Relaxed structures: RuAs2

One point defect at a time was put into RuAs2: As vacancy; As-on-Ru antisite. The perfect cell has 24 atoms. Its lattice was held, and the atoms relaxed.

A neutral As vacancy in RuAs2 (Pnnm), 24-atom cell, relaxed in r2SCAN:
23
Lattice="0 -6.0018 -5.4344 0 -6.0018 5.4344 -6.2027 0 5.4344" pbc="T T T"
As -2.239 -6.01 -0.934
Ru -0.016 -9.031 -0.011
As -3.948 -8.974 0.916
As -3.926 -6.006 0.947
As -3.926 -2.997 0.947
As -0.826 -10.503 1.788
As -0.829 -7.377 1.77
As -0.829 -1.626 1.77
Ru -3.138 -10.503 2.714
Ru -3.109 -7.498 2.717
Ru -3.109 -1.505 2.717
Ru -3.191 -4.501 2.754
As -5.392 -7.525 3.62
As -5.392 -1.477 3.62
As -5.397 -4.501 3.676
As -5.196 -10.503 3.882
As -2.239 -8.994 4.501
As -2.3 -6.002 4.513
As -2.3 -3.001 4.513
Ru -6.163 -6.11 5.332
Ru -6.163 -2.893 5.332
Ru -0.016 -5.974 5.423
As -3.948 -6.031 6.35

A neutral As vacancy in RuAs2 (Pnnm), 24-atom cell, relaxed in PBEsol:
23
Lattice="0 -5.9312 -5.4262 0 -5.9312 5.4262 -6.1669 0 5.4262" pbc="T T T"
As -2.216 -5.937 -0.93
Ru -0.02 -8.918 -0.013
As -3.937 -8.875 0.917
As -3.918 -5.936 0.941
As -3.918 -2.961 0.941
As -0.83 -10.38 1.783
As -0.836 -7.287 1.768
As -0.836 -1.61 1.768
Ru -3.108 -10.38 2.71
Ru -3.091 -7.411 2.712
Ru -3.163 -4.448 2.74
Ru -3.091 -1.486 2.712
As -5.351 -7.427 3.618
As -5.351 -1.469 3.618
As -5.35 -4.448 3.658
As -5.154 -10.38 3.87
As -2.216 -8.891 4.496
As -2.282 -5.931 4.506
As -2.282 -2.966 4.506
Ru -6.131 -6.018 5.338
Ru -6.131 -2.879 5.338
Ru -0.02 -5.91 5.413
As -3.937 -5.953 6.344

A neutral As-on-Ru antisite in RuAs2 (Pnnm), 24-atom cell, relaxed in PBEsol:
{"group": "C2/m", "cell": {"a": 10.852, "b": 11.862, "c": 8.214, "beta": 131.34}, "sites": [["As", "2d", 0, 0.5, 0.5], ["As", "4i", 0.2187, 0, 0.1069], ["As", "4i", 0.2314, 0.5, 0.1417], ["As", "8j", 0.0954, 0.1257, 0.3632], ["As", "8j", 0.1034, 0.3666, 0.3625], ["As", "8j", 0.2342, 0.2502, 0.1363], ["Ru", "2c", 0, 0, 0.5], ["Ru", "4g", 0, 0.1258, 0], ["Ru", "4g", 0, 0.3717, 0], ["Ru", "4h", 0, 0.2469, 0.5]]}
